Relaxed structures: Ba2RuO2Se2

The amount of As in Ba2RuO2Se2 was varied, by putting it in place of one Se atom in cells of 28 and 14 atoms. In each cell the atoms and the lattice relaxed.

Ba2RuO2Se2 (C2/m), spin-polarized, relaxed in PBEsol:
{"group": "C2/m", "cell": {"a": 12.18, "b": 4.011, "c": 7.055, "beta": 120.16}, "sites": [["Ba", "4i", 0.1891, 0, 0.7234], ["O", "4i", 0.1758, 0, 0.0795], ["Ru", "2a", 0, 0, 0], ["Se", "4i", 0.0387, 0.5, 0.2616]]}

Ba2RuO2Se2 (C2/m), spin-polarized, relaxed in HSE06:
{"group": "C2/m", "cell": {"a": 12.334, "b": 4.008, "c": 7.239, "beta": 120.04}, "sites": [["Ba", "4i", 0.1913, 0, 0.7297], ["O", "4i", 0.1726, 0, 0.0758], ["Ru", "2a", 0, 0, 0], ["Se", "4i", 0.0397, 0.5, 0.2611]]}

As substituting for Se in Ba2RuO2Se2 (C2/m), 12.5% As, spin-polarized, relaxed in r2SCAN (doubtful: the cells may differ in a second way, such as a distortion that only some of them made, so their differences needn't come from the stated change):
28
Lattice="0 -8.1186 0 3.5986 4.0593 -6.2903 8.7082 -4.0593 6.2068" pbc="T T T"
Ru 3.608 -4.059 -6.265
Ru 3.596 0 -6.263
Se 3.15 -2.035 -4.629
Se 3.15 2.035 -4.629
Ba 9.506 -6.098 -1.757
Ba 9.506 -2.021 -1.757
Se 6.641 0 -1.775
Ba 3.266 -4.059 -1.725
As 6.529 -4.059 -1.657
Ba 3.349 0 -1.724
O 4.304 -6.092 -0.527
O 10.424 -4.059 -0.519
O 4.304 -2.027 -0.527
O 10.451 0 -0.524
Ru 6.183 -5.962 -0.182
Ru 6.183 -2.157 -0.182
O 7.991 -6.095 0.423
O 7.991 -2.024 0.423
O 1.878 -8.119 0.48
O 1.865 -4.059 0.472
Se 5.721 -4.059 1.48
Ba 8.892 -8.119 1.65
Ba 2.871 -6.091 1.685
Ba 9.001 -4.059 1.662
Ba 2.871 -2.027 1.685
Se 5.607 -8.119 1.851
Se 9.173 -10.15 4.583
Se 9.173 -6.088 4.583

As substituting for Se in Ba2RuO2Se2 (C2/m), 12.5% As, spin-polarized, relaxed in PBEsol (doubtful: the cells may differ in a second way, such as a distortion that only some of them made, so their differences needn't come from the stated change):
28
Lattice="0 -8.0635 0 3.5192 4.0317 -6.1246 8.6059 -4.0317 6.0946" pbc="T T T"
Ru 3.527 -4.032 -6.102
Ru 3.514 0 -6.095
Se 3.067 -2.021 -4.509
Se 3.067 2.021 -4.509
Ba 9.354 -6.055 -1.698
Ba 3.245 -4.032 -1.678
Ba 9.354 -2.008 -1.698
Ba 3.28 0 -1.699
Se 6.54 0 -1.696
As 6.456 -4.032 -1.611
O 4.224 -6.066 -0.502
O 10.247 -4.032 -0.483
O 4.224 -1.998 -0.502
O 10.276 0 -0.487
Ru 6.096 -5.94 -0.157
Ru 6.096 -2.123 -0.157
O 1.866 -8.063 0.493
O 7.888 -6.075 0.47
O 1.852 -4.032 0.49
O 7.888 -1.988 0.47
Se 5.624 -4.032 1.466
Ba 8.795 -8.063 1.688
Ba 2.828 -6.053 1.688
Ba 8.856 -4.032 1.675
Ba 2.828 -2.011 1.688
Se 5.532 -8.063 1.778
Se 9.069 -10.078 4.519
Se 9.069 -6.049 4.519

As substituting for Se in Ba2RuO2Se2 (C2/m), 25% As, spin-polarized, relaxed in r2SCAN (doubtful: the cells may differ in a second way, such as a distortion that only some of them made, so their differences needn't come from the stated change):
14
Lattice="6.11 -2.0319 -0.0523 2.5205 2.0152 6.2692 -0.0243 -8.201 0.0563" pbc="T T T"
O 1.847 -8.195 0.49
O 1.769 -4.148 0.522
Se 5.673 -4.035 1.484
Ba 2.85 -2.035 1.678
Ba 2.73 -6.181 1.755
Se 5.547 -8.322 1.964
Ba 5.857 -6.189 4.572
Se 3.002 -4.119 4.575
Ba 5.788 -2.107 4.582
As 2.924 0 4.688
O 6.754 -0.023 5.729
O 6.83 -4.146 5.849
Ru 2.556 -1.848 6.125
Ru 2.54 1.972 6.194

As substituting for Se in Ba2RuO2Se2 (C2/m), 25% As, spin-polarized, relaxed in PBEsol (doubtful: the cells may differ in a second way, such as a distortion that only some of them made, so their differences needn't come from the stated change):
14
Lattice="6.0301 -2.0196 -0.0151 2.5257 2.0074 6.1054 -0.0151 -8.1253 0.037" pbc="T T T"
O 1.838 -8.103 0.49
O 1.781 -4.125 0.546
Se 5.587 -4.003 1.48
Ba 2.803 -2.021 1.67
Ba 2.731 -6.125 1.755
Se 5.487 -8.226 1.858
Ba 5.805 -6.112 4.428
Se 3.001 -4.063 4.471
Ba 5.765 -2.084 4.469
As 2.939 -0.005 4.55
O 6.689 -0.003 5.583
O 6.751 -4.114 5.702
Ru 2.533 -6.147 6.05
Ru 2.564 -1.869 5.98
